Relaxed structures: TaWC

One point defect at a time was put into TaWC: Ta vacancy; W-on-Ta antisite; Ta-on-W antisite. The perfect cell has 27 atoms. Its lattice was held, and the atoms relaxed.

A neutral Ta vacancy in TaWC (P3m1), 27-atom cell, relaxed in PBEsol:
{"group": "R3m", "cell": {"a": 9.22, "c": 14.216}, "sites": [["C", "9b", 0.2211, 0.4421, 0.1124], ["C", "9b", 0.2217, 0.4434, 0.7782], ["C", "9b", 0.2218, 0.4436, 0.4465], ["Ta", "3a", 0, 0, 0.0262], ["Ta", "3a", 0, 0, 0.6926], ["Ta", "18c", 0.0042, 0.3361, 0.0267], ["W", "9b", 0.1077, 0.2154, 0.5253], ["W", "9b", 0.1096, 0.5548, 0.5288], ["W", "9b", 0.1099, 0.2199, 0.1959]]}

A neutral W-on-Ta antisite in TaWC (P3m1), 27-atom cell, relaxed in PBEsol:
{"group": "R3m", "cell": {"a": 9.22, "c": 14.216}, "sites": [["C", "9b", 0.222, 0.444, 0.4461], ["C", "9b", 0.2221, 0.4442, 0.7796], ["C", "9b", 0.2221, 0.4442, 0.1129], ["Ta", "3a", 0, 0, 0.0259], ["Ta", "3a", 0, 0, 0.6929], ["Ta", "18c", 0.0012, 0.3344, 0.026], ["W", "3a", 0, 0, 0.362], ["W", "9b", 0.1104, 0.2209, 0.195], ["W", "9b", 0.1107, 0.2215, 0.5271], ["W", "9b", 0.111, 0.222, 0.8604]]}

A neutral Ta-on-W antisite in TaWC (P3m1), 27-atom cell, relaxed in PBEsol:
{"group": "R3m", "cell": {"a": 9.22, "c": 14.216}, "sites": [["C", "9b", 0.1108, 0.5554, 0.5569], ["C", "9b", 0.111, 0.222, 0.5571], ["C", "9b", 0.1111, 0.2222, 0.2242], ["Ta", "3a", 0, 0, 0.9744], ["Ta", "9b", 0.2219, 0.4439, 0.8048], ["Ta", "9b", 0.2221, 0.4441, 0.1368], ["Ta", "9b", 0.2222, 0.4444, 0.4701], ["W", "3a", 0, 0, 0.3054], ["W", "3a", 0, 0, 0.6386], ["W", "18c", 0.0013, 0.3338, 0.3053]]}
